Crystal record: SrCr3Fe4O12 (Im-3)

The starting structure is that of SrFe4Cu3O12 (R-3), with Cu replaced by Cr.

Method
VASP relaxed the atoms and the lattice in PBE+U, with PBE PAW potentials (O, Cr_pv, Fe_pv, Sr_sv), a 520 eV cutoff, Gaussian smearing of 0.05 eV, U = 3.7 eV on Cr d, U = 5.3 eV on Fe d and 4×4×4 k-points along the computed cell's own vectors. r2SCAN was run once at that geometry, with no U, from the same starting spins. Its potential for Cr has the 3p shell in the core. The spins are collinear and spin–orbit coupling is left out, so no moment has an orbital part. An atom's moment is the part within a sphere round it, so the atoms' moments needn't add up to the cell's. In a test, such moments on V to Ni lay typically 0.2 to 0.4 μB from measured ordered moments. In a test, a search of spin orders like the one below ended with antiparallel spins for three in four known antiferromagnets, and with parallel ones for seven in eight ferromagnets.

Computing times, on virtual CPUs of a shared server
Method | k-points | Work | Runs | Total CPU time
PBE+U (VASP) | 4×4×4 | 1 cell of 20 atoms, relaxed | 9 | 2.6 h
r2SCAN (VASP) | 4×4×4 | 1 cell of 20 atoms, fixed geometry | 1 | 16 min
A total includes any relaxation, mostly from another method's geometry, and further runs for band edges, spin states, other properties or references, whose cells and meshes can differ.

A machine-learned potential finds that the relaxed structure, once disturbed, distorts and gains about 34 meV per atom or more. In a metal, r2SCAN tends to overstate moments. The PBE+U formation energy is against the pure elements, each relaxed by the same method but with no U on Cr or Fe. It includes the fitted corrections of Wang et al. (2021) that the Materials Project uses: −0.687 eV for each O, −1.999 eV for each Cr and −2.256 eV for each Fe. In a test on known compounds, such values lay typically 0.05 eV per atom from measured enthalpies, and over 0.18 in one case of ten. It doesn't show whether the crystal is stable against other compounds.

Structure
The crystal is cubic, Im-3 (No. 204), with a = 7.545 Å. These and the sites are of the conventional cell, and the computed one has 20 atoms.

Element | Site | Position | Spin moment in PBE+U (μB) | Spin moment in r2SCAN (μB)
O | 24g | 0, 0.1834, 0.3132 | 0.16 | 0.22
Cr | 6b | 0, 0, 1/2 | −2.95 | −2.88
Fe | 8c | 1/4, 1/4, 1/4 | 4.21 | 3.96
Sr | 2a | 0, 0, 0 | −0.01 | −0.01

Results
Net spin moment of the 20-atom cell: PBE+U gives 10.00 μB, r2SCAN gives 10.00 μB
Formation energy: PBE+U gives −1.912 eV/atom
Volume: PBE+U gives 10.74 Å³ per atom

In PBE+U the state given has antiparallel spins that don't cancel, and no gap or one of under 0.1 eV. Its spins started with sizes of 4 μB on Cr and 5 μB on Fe. The crystal was first relaxed from a start with parallel spins, and two other patterns of signs were then tried at that geometry. The lower lay 25 meV per atom of Cr or Fe below the first state, so it was relaxed in its turn and is the one given. The first had parallel spins, with a net moment of 28.00 μB for this cell. An order that wasn't tried may lie lower. The relaxation kept the symmetry of the atoms and their starting spins. Any distortions of under 0.02 Å were then averaged out. The crystal started in the space group R-3 and ended in Im-3. That change may belong to this one state at 0 K, and need not be seen in a sample.